Relaxed structures: BaLaCo2O6

In BaLaCo2O6, the spins of the Co atoms were started parallel, alternating in sign from one plane of Co to the next, or absent. The atoms, the lattice and the sizes of the moments relaxed in each state.

BaLaCo2O6 (P4/mmm), spins ferromagnetic, unstable to distortion according to a learned potential, relaxed in PBEsol (Quantum ESPRESSO):
{"group": "P4/mmm", "cell": {"a": 3.861, "c": 7.574}, "sites": [["Ba", "1b", 0, 0, 0.5], ["Co", "2h", 0.5, 0.5, 0.2508], ["La", "1a", 0, 0, 0], ["O", "1c", 0.5, 0.5, 0], ["O", "1d", 0.5, 0.5, 0.5], ["O", "4i", 0, 0.5, 0.2307]]}

BaLaCo2O6 (started in P4/mmm), spins alternating (001) planes, relaxed in PBEsol (Quantum ESPRESSO):
{"group": "P4mm", "cell": {"a": 3.788, "c": 7.86}, "sites": [["Ba", "1a", 0, 0, 0.5], ["Co", "1b", 0.5, 0.5, 0.249], ["Co", "1b", 0.5, 0.5, 0.7508], ["La", "1a", 0, 0, 0], ["O", "1b", 0.5, 0.5, 0.0001], ["O", "1b", 0.5, 0.5, 0.4999], ["O", "2c", 0, 0.5, 0.2316], ["O", "2c", 0, 0.5, 0.7685]]}

BaLaCo2O6 (P4/mmm), no spin, relaxed in PBEsol (Quantum ESPRESSO):
{"group": "P4/mmm", "cell": {"a": 3.804, "c": 7.645}, "sites": [["Ba", "1b", 0, 0, 0.5], ["Co", "2h", 0.5, 0.5, 0.2539], ["La", "1a", 0, 0, 0], ["O", "1c", 0.5, 0.5, 0], ["O", "1d", 0.5, 0.5, 0.5], ["O", "4i", 0, 0.5, 0.2284]]}
